Relaxed structures: Ge2Sb4Se3Te5

Biaxial strain was applied to Ge2Sb4Se3Te5 in the (0001) plane. Positive strain is tensile. Indices refer to the conventional cell of the ordered crystal (R3m). The atoms and the rest of the lattice relaxed, so that the only stress is the imposed one.

Ge2Sb4Se3Te5 (R3m), relaxed in rev-vdW-DF2 (VASP):
{"group": "R3m", "cell": {"a": 4.188, "c": 80.488}, "sites": [["Ge", "3a", 0, 0, 0.2838], ["Ge", "3a", 0, 0, 0.7865], ["Sb", "3a", 0, 0, 0.2145], ["Sb", "3a", 0, 0, 0.5027], ["Sb", "3a", 0, 0, 0.7119], ["Sb", "3a", 0, 0, 0.9943], ["Se", "3a", 0, 0, 0.642], ["Se", "3a", 0, 0, 0.8578], ["Se", "3a", 0, 0, 0.9353], ["Te", "3a", 0, 0, 0.0672], ["Te", "3a", 0, 0, 0.147], ["Te", "3a", 0, 0, 0.3524], ["Te", "3a", 0, 0, 0.435], ["Te", "3a", 0, 0, 0.5696]]}

Ge2Sb4Se3Te5 (R3m), +0.75% biaxial strain in the (0001) plane, relaxed in rev-vdW-DF2 (VASP):
{"group": "R3m", "cell": {"a": 4.219, "c": 79.824}, "sites": [["Ge", "3a", 0, 0, 0.2135], ["Ge", "3a", 0, 0, 0.7163], ["Sb", "3a", 0, 0, 0.0057], ["Sb", "3a", 0, 0, 0.288], ["Sb", "3a", 0, 0, 0.4972], ["Sb", "3a", 0, 0, 0.7854], ["Se", "3a", 0, 0, 0.0648], ["Se", "3a", 0, 0, 0.1422], ["Se", "3a", 0, 0, 0.358], ["Te", "3a", 0, 0, 0.4303], ["Te", "3a", 0, 0, 0.5651], ["Te", "3a", 0, 0, 0.6477], ["Te", "3a", 0, 0, 0.853], ["Te", "3a", 0, 0, 0.9327]]}

Ge2Sb4Se3Te5 (R3m), +1.5% biaxial strain in the (0001) plane, relaxed in rev-vdW-DF2 (VASP):
{"group": "R3m", "cell": {"a": 4.25, "c": 79.171}, "sites": [["Ge", "3a", 0, 0, 0.2836], ["Ge", "3a", 0, 0, 0.7865], ["Sb", "3a", 0, 0, 0.2147], ["Sb", "3a", 0, 0, 0.5028], ["Sb", "3a", 0, 0, 0.7121], ["Sb", "3a", 0, 0, 0.9942], ["Se", "3a", 0, 0, 0.642], ["Se", "3a", 0, 0, 0.8578], ["Se", "3a", 0, 0, 0.9351], ["Te", "3a", 0, 0, 0.0674], ["Te", "3a", 0, 0, 0.147], ["Te", "3a", 0, 0, 0.3523], ["Te", "3a", 0, 0, 0.4349], ["Te", "3a", 0, 0, 0.5697]]}

Ge2Sb4Se3Te5 (R3m), +2.25% biaxial strain in the (0001) plane, relaxed in rev-vdW-DF2 (VASP):
{"group": "R3m", "cell": {"a": 4.282, "c": 78.534}, "sites": [["Ge", "3a", 0, 0, 0.2835], ["Ge", "3a", 0, 0, 0.7864], ["Sb", "3a", 0, 0, 0.2147], ["Sb", "3a", 0, 0, 0.5028], ["Sb", "3a", 0, 0, 0.7121], ["Sb", "3a", 0, 0, 0.9942], ["Se", "3a", 0, 0, 0.6421], ["Se", "3a", 0, 0, 0.8577], ["Se", "3a", 0, 0, 0.9351], ["Te", "3a", 0, 0, 0.0674], ["Te", "3a", 0, 0, 0.147], ["Te", "3a", 0, 0, 0.3523], ["Te", "3a", 0, 0, 0.4348], ["Te", "3a", 0, 0, 0.5698]]}

Ge2Sb4Se3Te5 (R3m), +2.25% biaxial strain in the (0001) plane, other dimensions held, relaxed in rev-vdW-DF2 (VASP):
{"group": "R3m", "cell": {"a": 4.282, "c": 80.501}, "sites": [["Ge", "3a", 0, 0, 0.2837], ["Ge", "3a", 0, 0, 0.7864], ["Sb", "3a", 0, 0, 0.2142], ["Sb", "3a", 0, 0, 0.5029], ["Sb", "3a", 0, 0, 0.7117], ["Sb", "3a", 0, 0, 0.9945], ["Se", "3a", 0, 0, 0.6428], ["Se", "3a", 0, 0, 0.8577], ["Se", "3a", 0, 0, 0.9356], ["Te", "3a", 0, 0, 0.0666], ["Te", "3a", 0, 0, 0.1475], ["Te", "3a", 0, 0, 0.3524], ["Te", "3a", 0, 0, 0.4352], ["Te", "3a", 0, 0, 0.5689]]}
